Relaxed structures: WRhPt

Films of WRhPt with (100) faces were cut to different thicknesses. Each has the bulk's composition, and bare surfaces. Indices refer to the conventional cell of the ordered crystal (Imm2). The in-plane lattice was held at the bulk's, and all atoms relaxed.

WRhPt (Imm2), relaxed in PBEsol:
{"group": "Imm2", "cell": {"a": 2.734, "b": 3.861, "c": 8.266}, "sites": [["Pt", "2a", 0, 0, 0.3315], ["Rh", "2a", 0, 0, 0.6592], ["W", "2a", 0, 0, 0.9999]]}

The (100) surface of WRhPt (Imm2), 4.1 Å film, relaxed in r2SCAN:
9
Lattice="3.8749 0 0 0 8.3137 0 0 0 15.7341" pbc="T T F"
Pt 1.937 1.424 6.497
Rh 1.937 7.027 6.614
W 1.937 4.12 6.707
Rh 0 2.778 7.867
Pt 0 5.571 7.867
W 0 8.312 7.867
W 1.937 4.12 9.027
Rh 1.937 7.027 9.12
Pt 1.937 1.424 9.237

The (100) surface of WRhPt (Imm2), 4.1 Å film, relaxed in PBEsol:
9
Lattice="3.8609 0 0 0 8.2663 0 0 0 15.7341" pbc="T T F"
Pt 1.93 1.41 6.517
Rh 1.93 6.974 6.612
W 1.93 4.108 6.701
Rh 0 2.775 7.867
Pt 0 5.54 7.867
W 0 8.265 7.867
W 1.93 4.108 9.033
Rh 1.93 6.974 9.122
Pt 1.93 1.41 9.217

The (100) surface of WRhPt (Imm2), 5.5 Å film, relaxed in r2SCAN:
12
Lattice="3.8749 0 0 0 8.3137 0 0 0 17.1011" pbc="T T F"
Rh 1.937 7.053 6.495
Pt 1.937 1.465 6.561
W 1.937 4.091 6.933
Pt 0 5.556 7.596
W 0 8.31 7.611
Rh 0 2.779 7.919
Rh 1.937 6.935 9.182
Pt 1.937 1.399 9.505
W 1.937 4.153 9.49
W 0 8.248 10.168
Pt 0 5.622 10.54
Rh 0 2.897 10.606

The (100) surface of WRhPt (Imm2), 5.5 Å film, relaxed in PBEsol:
12
Lattice="3.8609 0 0 0 8.2663 0 0 0 17.1011" pbc="T T F"
Rh 1.93 6.977 6.538
Pt 1.93 1.444 6.573
W 1.93 4.085 6.895
W 0 8.265 7.64
Pt 0 5.529 7.652
Rh 0 2.786 7.88
Rh 1.93 6.92 9.222
Pt 1.93 1.396 9.449
W 1.93 4.132 9.461
W 0 8.218 10.207
Pt 0 5.577 10.528
Rh 0 2.844 10.563

The (100) surface of WRhPt (Imm2), 6.8 Å film, relaxed in r2SCAN:
15
Lattice="3.8749 0 0 0 8.3137 0 0 0 18.4681" pbc="T T F"
Pt 1.937 1.404 6.538
Rh 1.937 7.037 6.606
W 1.937 4.111 6.697
Rh 0 2.851 7.733
Pt 0 5.545 7.708
W 0 8.296 7.745
Pt 1.937 1.397 9.234
W 1.937 4.195 9.234
Rh 1.937 6.977 9.234
Rh 0 2.851 10.735
W 0 8.296 10.723
Pt 0 5.545 10.761
W 1.937 4.111 11.771
Pt 1.937 1.404 11.93
Rh 1.937 7.037 11.862

The (100) surface of WRhPt (Imm2), 6.8 Å film, relaxed in PBEsol:
15
Lattice="3.8609 0 0 0 8.2663 0 0 0 18.4681" pbc="T T F"
Pt 1.93 1.396 6.557
Rh 1.93 6.981 6.616
W 1.93 4.095 6.698
Rh 0 2.833 7.749
Pt 0 5.515 7.728
W 0 8.253 7.764
Pt 1.93 1.393 9.234
W 1.93 4.172 9.234
Rh 1.93 6.941 9.234
Rh 0 2.833 10.719
Pt 0 5.515 10.74
W 0 8.253 10.704
W 1.93 4.095 11.77
Pt 1.93 1.396 11.911
Rh 1.93 6.981 11.852
